CaTl2Te4 (Cccm)

CaTl2Te4 was derived from CaIn2Te4 (Cccm) by replacing In by Tl.

Method
r2SCAN: meta-GGA DFT (our DFT code), gave the structure
HSE06: hybrid DFT (our DFT code), at the r2SCAN geometry
PBEsol: plane-wave DFT (our DFT code), relaxed for itself
PET-OMAD-S: machine-learned potential, relaxed for itself

Computing times, on virtual CPUs of a shared AMD EPYC server
Method | k-points | One run
r2SCAN (our DFT code) | 5×5×3 | 67 s on 2 CPUs
PBEsol (our DFT code) | 5×5×3 | 72 s on 1 CPU
LAK (VASP) | 5×5×3 | not given
TASK (VASP) | 5×5×3 | not given
HSE06 (our DFT code) | 3×3×2 | 82 s on 2 CPUs
HSE03+SOC (our DFT code) | 3×3×2 | 2.1 min on 12 CPUs
PET-OMAD-S | n/a | under 1 s on 1 CPU
One run is the wall time to compute the 14-atom cell from scratch, at fixed geometry with those k-points, plus any analysis of its bands, orbitals and charges, which differs between methods.

Spin-orbit coupling is left out of the properties listed below, though the crystal holds Te and Tl. The density of states is a broadened average over interpolated bands, and can be 20% or more from the value at the Fermi level itself.

Structure
data_CaTl2Te4
_symmetry_space_group_name_H-M 'Cccm'
_symmetry_Int_Tables_number 66
_cell_length_a 7.321
_cell_length_b 11.563
_cell_length_c 11.714
_cell_angle_alpha 90
_cell_angle_beta 90
_cell_angle_gamma 90
loop_
_atom_site_label
_atom_site_fract_x
_atom_site_fract_y
_atom_site_fract_z
Ca1 0 0 0.25
Tl1 0.0062 0.7168 0
Te1 0.25 0.25 0.3071
Te2 0.2034 0.0603 0

Properties
Property | Method and value
Band gap (eV) | r2SCAN gives 0.22, HSE06 gives 0.50, PBEsol gives 0.00
Formation energy (eV/atom) | r2SCAN gives −0.593, PBEsol gives −0.460, PET-OMAD-S gives −0.462
Volume per atom (Å³) | r2SCAN gives 35.41, PBEsol gives 33.44, PET-OMAD-S gives 33.15
Bulk modulus (GPa) | PBEsol gives 28, PET-OMAD-S gives 28
Density of states within 0.4 eV of E_F (states/eV per atom) | PBEsol gives 0.27
Shear modulus (GPa) | PBEsol gives 12, PET-OMAD-S gives 11
Debye temperature from elasticity (K) | PBEsol gives 137, PET-OMAD-S gives 134

Stability
At 0 K, PBEsol finds no imaginary vibration at the zone centre.